Relaxed structures: GaN

A uniaxial stress strained GaN along [0001]. Positive strain is tensile. The atoms and the rest of the lattice relaxed, so that the only stress is the imposed one.

GaN (P63mc), relaxed in r2SCAN+D3(BJ) (GPAW):
{"group": "P6_3mc", "cell": {"a": 3.206, "c": 5.213}, "sites": [["Ga", "2b", "1/3", "2/3", 0.999], ["N", "2b", "1/3", "2/3", 0.376]]}

GaN (P63mc), relaxed in AM05 (SIESTA):
{"group": "P6_3mc", "cell": {"a": 3.195, "c": 5.207}, "sites": [["Ga", "2b", "1/3", "2/3", 0.9992], ["N", "2b", "1/3", "2/3", 0.3758]]}

GaN (P63mc), -1% uniaxial strain along [0001], relaxed in PBEsol (VASP):
{"group": "P6_3mc", "cell": {"a": 3.188, "c": 5.132}, "sites": [["Ga", "2b", "1/3", "2/3", 0.9982], ["N", "2b", "1/3", "2/3", 0.3768]]}

GaN (P63mc), -1% uniaxial strain along [0001], relaxed in PBE (Quantum ESPRESSO):
{"group": "P6_3mc", "cell": {"a": 3.224, "c": 5.191}, "sites": [["Ga", "2b", "1/3", "2/3", 0.9982], ["N", "2b", "1/3", "2/3", 0.3768]]}

GaN (P63mc), -1% uniaxial strain along [0001], relaxed in AM05 (SIESTA):
{"group": "P6_3mc", "cell": {"a": 3.201, "c": 5.155}, "sites": [["Ga", "2b", "1/3", "2/3", 0.9982], ["N", "2b", "1/3", "2/3", 0.3768]]}

GaN (P63mc), -2% uniaxial strain along [0001], relaxed in PBEsol (VASP):
{"group": "P6_3mc", "cell": {"a": 3.195, "c": 5.08}, "sites": [["Ga", "2b", "1/3", "2/3", 0.997], ["N", "2b", "1/3", "2/3", 0.378]]}

GaN (P63mc), -2% uniaxial strain along [0001], relaxed in PBE (Quantum ESPRESSO):
{"group": "P6_3mc", "cell": {"a": 3.231, "c": 5.139}, "sites": [["Ga", "2b", "1/3", "2/3", 0.9971], ["N", "2b", "1/3", "2/3", 0.3779]]}

GaN (P63mc), -2% uniaxial strain along [0001], relaxed in AM05 (SIESTA):
{"group": "P6_3mc", "cell": {"a": 3.207, "c": 5.102}, "sites": [["Ga", "2b", "1/3", "2/3", 0.9971], ["N", "2b", "1/3", "2/3", 0.3779]]}

GaN (P63mc), -3% uniaxial strain along [0001], relaxed in PBEsol (VASP):
{"group": "P6_3mc", "cell": {"a": 3.202, "c": 5.028}, "sites": [["Ga", "2b", "1/3", "2/3", 0.9958], ["N", "2b", "1/3", "2/3", 0.3792]]}

GaN (P63mc), -3% uniaxial strain along [0001], relaxed in PBE (Quantum ESPRESSO):
{"group": "P6_3mc", "cell": {"a": 3.238, "c": 5.086}, "sites": [["Ga", "2b", "1/3", "2/3", 0.9959], ["N", "2b", "1/3", "2/3", 0.3791]]}

GaN (P63mc), -3% uniaxial strain along [0001], relaxed in r2SCAN+D3(BJ) (GPAW):
{"group": "P6_3mc", "cell": {"a": 3.229, "c": 5.056}, "sites": [["Ga", "2b", "1/3", "2/3", 0.9952], ["N", "2b", "1/3", "2/3", 0.3798]]}

GaN (P63mc), -3% uniaxial strain along [0001], relaxed in AM05 (SIESTA):
{"group": "P6_3mc", "cell": {"a": 3.214, "c": 5.05}, "sites": [["Ga", "2b", "1/3", "2/3", 0.9958], ["N", "2b", "1/3", "2/3", 0.3792]]}

GaN (P63mc), -3% uniaxial strain along [0001], other dimensions held, relaxed in PBEsol (VASP):
{"group": "P6_3mc", "cell": {"a": 3.181, "c": 5.028}, "sites": [["Ga", "2b", "1/3", "2/3", 0.9963], ["N", "2b", "1/3", "2/3", 0.3787]]}

GaN (P63mc), -3% uniaxial strain along [0001], other dimensions held, relaxed in PBE (Quantum ESPRESSO):
{"group": "P6_3mc", "cell": {"a": 3.219, "c": 5.086}, "sites": [["Ga", "2b", "1/3", "2/3", 0.9964], ["N", "2b", "1/3", "2/3", 0.3786]]}

GaN (P63mc), -3% uniaxial strain along [0001], other dimensions held, relaxed in AM05 (SIESTA):
{"group": "P6_3mc", "cell": {"a": 3.195, "c": 5.05}, "sites": [["Ga", "2b", "1/3", "2/3", 0.9964], ["N", "2b", "1/3", "2/3", 0.3786]]}
